Computed properties of C3H7NO2Se (P212121)

This crystal was modelled from C3H7NO2S (P212121) by replacing S by Se.

The DFT code relaxed the cell in r2SCAN+D3(BJ), with the DFT code's soft PAW datasets, plane waves to 500 eV, Gaussian smearing of 0.02 eV. That geometry also served for the hybrid HSE06+D3(BJ). A copy was also relaxed with rVV10.

Computing times, on virtual CPUs of a shared AMD EPYC server
Method | k-points | One run
r2SCAN+D3(BJ) | 4×3×2 | 85 s on 2 CPUs
rVV10 | 4×3×2 | 59 s on 2 CPUs
r2SCAN+D3(BJ)-ATM | 4×3×2 | 66 s on 2 CPUs
HSE12s | 3×2×2 | 3.7 min on 2 CPUs
HSE06+D3(BJ) | 3×2×2 | 2.7 min on 2 CPUs
One run is the wall time to compute the 56-atom cell from scratch, at fixed geometry with those k-points, plus any analysis of its bands, orbitals and charges, which differs between methods. Semilocal runs correct the energies, forces and stresses of HSE12s and HSE06+D3(BJ) for a coarse k-mesh, and a single run's time leaves them out.

The formation energy's elemental references include diamond-cubic C. The HSE06+D3(BJ) k-mesh is coarse, which can put its gap about 0.05 eV off.

The crystal is orthorhombic, P212121 (No. 19), with a = 5.403 Å, b = 8.251 Å, c = 12.037 Å. Its sites are H 4a (0.880, 0.182, 0.0101), 4a (0.436, 0.057, 0.1094), 4a (0.183, 0.159, 0.1685), 4a (0.274, 0.095, 0.7631), 4a (0.223, 0.651, 0.1667), 4a (0.228, 0.745, 0.0432), 4a (0.032, 0.235, 0.6298); C 4a (0.236, 0.055, 0.1194), 4a (0.343, 0.100, 0.6779), 4a (0.125, 0.384, 0.3187); N 4a (0.227, 0.244, 0.6257); O 4a (0.239, 0.480, 0.2575), 4a (0.221, 0.275, 0.3788); Se 4a (0.590, 0.419, 0.0295).

Property | r2SCAN+D3(BJ) | HSE06+D3(BJ) | rVV10
Band gap (eV) | 4.71 | 5.59 | 3.99
Formation energy (eV/atom) | −0.446 | n/a | −0.441
Volume per atom (Å³) | 9.58 | n/a | 9.73
Harmonic-mean electron mass (m_e) | 1.957 | 1.741 | n/a

In r2SCAN+D3(BJ) the gap is nearly direct; the valence edge is mainly Se p. The hybrid HSE12s in a DFT program disagrees on the harmonic-mean electron mass, giving 3.741 m_e.

At 0 K, the machine-learned potential MACE-MPA-0+D3(BJ) finds no imaginary vibration at the zone centre.